Crystal record: Nb4Mo8IrRh3 (Cm)

This crystal was built from NbMo2Ir (Ama2; itself made from Mo3Ir by substitution) by replacing 75% of the Ir by Rh in an ordered pattern.

The geometry is from r2SCAN (our DFT code, 500 eV cutoff) under symmetry constraints. Single-point runs followed with the hybrid HSE06 (our DFT code). Values from the machine-learned potential PET-MAD-S 1.6 follow a separate relaxation.

Computing times, on virtual CPUs of a shared AMD EPYC server
Method | k-points | One run
r2SCAN (our DFT code) | 7×7×7 | 5.5 min on 6 CPUs
r2SCAN (VASP) | 7×7×7 | not given
r2SCAN+SOC (our DFT code) | 7×7×7 | 3.2 min on 8 CPUs
HSE06 (our DFT code) | 7×7×7 | 4.8 min on 16 CPUs
PET-MAD-S 1.6 | n/a | under 1 s on 1 CPU
One run is the wall time to compute the 16-atom cell from scratch, at fixed geometry with those k-points, plus any analysis of its bands, orbitals and charges, which differs between methods.

HSE06 tends to make a metal's bands too wide and its moments too large, so a GGA is often nearer to measurement. The density of states is a broadened average over interpolated bands, and can be 20% or more from the value at the Fermi level itself.

The crystal is monoclinic (Cm). Its primitive cell in POSCAR format:
Nb4Mo8IrRh3
1.0
0 -0.0015 -7.0772
-5.01 3.5708 -3.5379
5.01 3.5708 -3.5379
Nb Mo Rh Ir
4 8 3 1
Direct
0.0055 0.4971 0.2471
0.0076 0.9959 0.7459
0.7503 0.0024 0.2521
0.7503 0.5021 0.7524
0.009 0.2447 0.9947
0.0088 0.7444 0.4944
0.2497 0.257 0.5065
0.2497 0.7565 0.007
0.492 0.0002 0.0002
0.4923 0.4993 0.4987
0.4923 0.7487 0.2493
0.492 0.2502 0.7502
0.9898 0.6363 0.8865
0.9898 0.1365 0.3863
0.5105 0.8646 0.6146
0.5103 0.3641 0.1141

Method | Formation energy (eV/atom) | Volume per atom (Å³) | Bulk modulus (GPa) | Density of states within 0.4 eV of E_F (states/eV per atom)
r2SCAN | −0.140 | 15.83 | n/a | 1.03
HSE06 | n/a | n/a | n/a | 0.81
PET-MAD-S 1.6 | −0.172 | 15.77 | 212 | n/a

It has no band gap in r2SCAN. It has none in HSE06 either.

At 0 K, PBEsol in our DFT code finds no imaginary vibration at the zone centre.